Relaxed structures: CoAu2AgIn

In CoAu2AgIn, every Co atom was replaced by Ni, Cu or Pd. Each began in the structure of CoAu2AgIn, and the atoms and the lattice relaxed within its symmetry.

CoAu2AgIn (P3m1), spin-polarized, relaxed in r2SCAN+rVV10:
{"group": "P3m1", "cell": {"a": 4.41, "c": 5.512}, "sites": [["Ag", "1a", 0, 0, 0.3798], ["Au", "1b", "1/3", "2/3", 0.9394], ["Au", "1c", "2/3", "1/3", 0.1591], ["Co", "1a", 0, 0, 0.8721], ["In", "1c", "2/3", "1/3", 0.6496]]}

CoAu2AgIn (P3m1), spin-polarized, relaxed in HSE06:
{"group": "P3m1", "cell": {"a": 4.48, "c": 5.562}, "sites": [["Ag", "1a", 0, 0, 0.3767], ["Au", "1b", "1/3", "2/3", 0.9446], ["Au", "1c", "2/3", "1/3", 0.1589], ["Co", "1a", 0, 0, 0.869], ["In", "1c", "2/3", "1/3", 0.6509]]}

NiAu2AgIn (P3m1), relaxed in PBEsol:
{"group": "P3m1", "cell": {"a": 4.336, "c": 5.488}, "sites": [["Ag", "1a", 0, 0, 0.3753], ["Au", "1b", "1/3", "2/3", 0.949], ["Au", "1c", "2/3", "1/3", 0.1581], ["In", "1c", "2/3", "1/3", 0.6521], ["Ni", "1a", 0, 0, 0.8655]]}

NiAu2AgIn (P3m1), relaxed in r2SCAN+rVV10:
{"group": "P3m1", "cell": {"a": 4.343, "c": 5.511}, "sites": [["Ag", "1a", 0, 0, 0.3769], ["Au", "1b", "1/3", "2/3", 0.9453], ["Au", "1c", "2/3", "1/3", 0.1606], ["In", "1c", "2/3", "1/3", 0.6538], ["Ni", "1a", 0, 0, 0.8635]]}

CuAu2AgIn (P3m1), relaxed in r2SCAN+rVV10:
{"group": "P3m1", "cell": {"a": 4.403, "c": 5.476}, "sites": [["Ag", "1a", 0, 0, 0.3822], ["Au", "1b", "1/3", "2/3", 0.9322], ["Au", "1c", "2/3", "1/3", 0.1586], ["Cu", "1a", 0, 0, 0.8768], ["In", "1c", "2/3", "1/3", 0.6501]]}

PdAu2AgIn (P3m1), unstable to distortion according to a learned potential, relaxed in PBEsol:
{"group": "P3m1", "cell": {"a": 4.446, "c": 5.563}, "sites": [["Ag", "1a", 0, 0, 0.3502], ["Au", "1b", "1/3", "2/3", 0.9975], ["Au", "1c", "2/3", "1/3", 0.161], ["In", "1c", "2/3", "1/3", 0.6508], ["Pd", "1a", 0, 0, 0.8406]]}

PdAu2AgIn (P3m1), unstable to distortion according to a learned potential, relaxed in r2SCAN+rVV10:
{"group": "P3m1", "cell": {"a": 4.458, "c": 5.589}, "sites": [["Ag", "1a", 0, 0, 0.3502], ["Au", "1b", "1/3", "2/3", 0.9953], ["Au", "1c", "2/3", "1/3", 0.164], ["In", "1c", "2/3", "1/3", 0.6526], ["Pd", "1a", 0, 0, 0.8378]]}

PdAu2AgIn (P3m1), unstable to distortion according to a learned potential, relaxed in HSE06:
{"group": "P3m1", "cell": {"a": 4.504, "c": 5.628}, "sites": [["Ag", "1a", 0, 0, 0.349], ["Au", "1b", "1/3", "2/3", 0.9929], ["Au", "1c", "2/3", "1/3", 0.163], ["In", "1c", "2/3", "1/3", 0.6558], ["Pd", "1a", 0, 0, 0.8393]]}

PdAu2AgIn (P3m1), held on the lattice of CoAu2AgIn, relaxed in r2SCAN:
{"group": "P3m1", "cell": {"a": 4.437, "c": 5.543}, "sites": [["Ag", "1a", 0, 0, 0.3508], ["Au", "1b", "1/3", "2/3", 0.9943], ["Au", "1c", "2/3", "1/3", 0.1645], ["In", "1c", "2/3", "1/3", 0.6526], ["Pd", "1a", 0, 0, 0.8377]]}

PdAu2AgIn (P3m1), held on the lattice of CoAu2AgIn, relaxed in PBEsol:
{"group": "P3m1", "cell": {"a": 4.334, "c": 5.514}, "sites": [["Ag", "1a", 0, 0, 0.3539], ["Au", "1b", "1/3", "2/3", 0.9959], ["Au", "1c", "2/3", "1/3", 0.1627], ["In", "1c", "2/3", "1/3", 0.6482], ["Pd", "1a", 0, 0, 0.8393]]}

PdAu2AgIn (P3m1), held on the lattice of CoAu2AgIn, relaxed in r2SCAN+rVV10:
{"group": "P3m1", "cell": {"a": 4.409, "c": 5.512}, "sites": [["Ag", "1a", 0, 0, 0.3512], ["Au", "1b", "1/3", "2/3", 0.9945], ["Au", "1c", "2/3", "1/3", 0.1643], ["In", "1c", "2/3", "1/3", 0.652], ["Pd", "1a", 0, 0, 0.8381]]}
